Magnetic moments of Li2VSiO5 (P4/nmm)

The starting structure is Crystallography Open Database 2006996.

Method
VASP relaxed the atoms and the lattice in PBE+U, with PBE PAW potentials (Li_sv, O, Si, V_pv), a 520 eV cutoff, Gaussian smearing of 0.05 eV, U = 3.25 eV on V d and 4×4×5 k-points along the computed cell's own vectors. r2SCAN was run once at that geometry, with no U, from the same starting spins. The spins are collinear and spin–orbit coupling is left out, so no moment has an orbital part. An atom's moment is the part within a sphere round it, so the atoms' moments needn't add up to the cell's. In a test, such moments on V to Ni lay typically 0.2 to 0.4 μB from measured ordered moments. In a test, a search of spin orders like the one below ended with antiparallel spins for three in four known antiferromagnets, and with parallel ones for seven in eight ferromagnets.

Computing times, on virtual CPUs of a shared Intel Xeon server
Method | k-points | Work | Runs | Total CPU time
PBE+U (VASP) | 4×4×5 | 1 cell of 18 atoms, relaxed | 3 | 15 min
r2SCAN (VASP) | 4×4×5 | 1 cell of 18 atoms, fixed geometry | 1 | 12 min
A total includes any relaxation, mostly from another method's geometry, and further runs for band edges, spin states, other properties or references, whose cells and meshes can differ.

The PBE+U formation energy is against the pure elements, each relaxed by the same method but with no U on V. It includes the fitted corrections of Wang et al. (2021) that the Materials Project uses: −0.687 eV for each O and −1.700 eV for each V. In a test on known compounds, such values lay typically 0.05 eV per atom from measured enthalpies, and over 0.18 in one case of ten. It doesn't show whether the crystal is stable against other compounds.

Structure
The crystal is tetragonal (P4/nmm). Its 18-atom cell in fractional coordinates:
a, b, c = 6.424, 6.424, 4.517 Å; α, β, γ = 90°, 90°, 90°
Li 0.75 0.75 0.5
Li 0.75 0.25 0.5
Li 0.25 0.25 0.5
Li 0.25 0.75 0.5
O 0.7946 0 0.2182
O 0.5 0.2946 0.2182
O 0.2054 0 0.2182
O 0.5 0.7054 0.2182
O 0.2946 0.5 0.7818
O 0 0.2054 0.7818
O 0.7054 0.5 0.7818
O 0 0.7946 0.7818
O 0.5 0 0.7125
O 0 0.5 0.2875
Si 0 0 0
Si 0.5 0.5 0
V 0.5 0 0.0847
V 0 0.5 0.9153

Spin moments in μB, in the same order of atoms:
PBE+U: 0.00 0.00 0.00 0.00 0.00 0.00 0.00 0.00 0.00 0.00 0.00 0.00 −0.08 −0.08 0.00 0.00 1.03 1.03
r2SCAN: 0.00 0.00 0.00 0.00 0.00 0.00 0.00 0.00 0.00 0.00 0.00 0.00 −0.10 −0.10 0.00 0.00 1.01 1.01

Results
Net spin moment of the 18-atom cell: PBE+U gives 2.00 μB, r2SCAN gives 2.00 μB
Formation energy: PBE+U gives −2.775 eV/atom
Volume: PBE+U gives 10.36 Å³ per atom

In PBE+U the state given has parallel spins, and a gap at the computed k-points. Its spins started with sizes of 3 μB on V. The crystal was first relaxed from a start with parallel spins, and one other pattern of signs was then tried at that geometry. The first state is the one given. The other had antiparallel spins that cancel, and lay within 1 meV per atom of V of it, above or below. So small a difference leaves the true order open. The relaxation kept the symmetry of the atoms and their starting spins. Any distortions of under 0.02 Å were then averaged out.

Experiment
The measured lattice constant a is 6.355 Å at 293 K (Rangan et al., 1998), while PBE+U gives 6.424 Å. The measured lattice constant c is 4.449 Å at 293 K (Rangan et al., 1998), while PBE+U gives 4.517 Å. The measured ordered moment of V is 0.55 μB at 2 K (quoted by Schmidt et al., 2017; one of 2 reports; it includes the orbital moment), while PBE+U gives 1.03 μB.